Relaxed structures: CaZrIr6Si4

Hydrostatic pressure was applied to CaZrIr6Si4. The atoms and the lattice relaxed at each pressure.

CaZrIr6Si4 (P6/mmm), at 3 GPa, relaxed in PBE (GPAW):
{"group": "P6/mmm", "cell": {"a": 5.471, "c": 7.391}, "sites": [["Ca", "1b", 0, 0, 0.5], ["Ir", "6i", 0, 0.5, 0.2459], ["Si", "2c", "1/3", "2/3", 0], ["Si", "2d", "1/3", "2/3", 0.5], ["Zr", "1a", 0, 0, 0]]}

CaZrIr6Si4 (P6/mmm), at 6 GPa, relaxed in PBE (GPAW):
{"group": "P6/mmm", "cell": {"a": 5.443, "c": 7.368}, "sites": [["Ca", "1b", 0, 0, 0.5], ["Ir", "6i", 0, 0.5, 0.246], ["Si", "2c", "1/3", "2/3", 0], ["Si", "2d", "1/3", "2/3", 0.5], ["Zr", "1a", 0, 0, 0]]}

CaZrIr6Si4 (P6/mmm), at 9 GPa, relaxed in PBE (GPAW):
{"group": "P6/mmm", "cell": {"a": 5.417, "c": 7.346}, "sites": [["Ca", "1b", 0, 0, 0.5], ["Ir", "6i", 0, 0.5, 0.2462], ["Si", "2c", "1/3", "2/3", 0], ["Si", "2d", "1/3", "2/3", 0.5], ["Zr", "1a", 0, 0, 0]]}
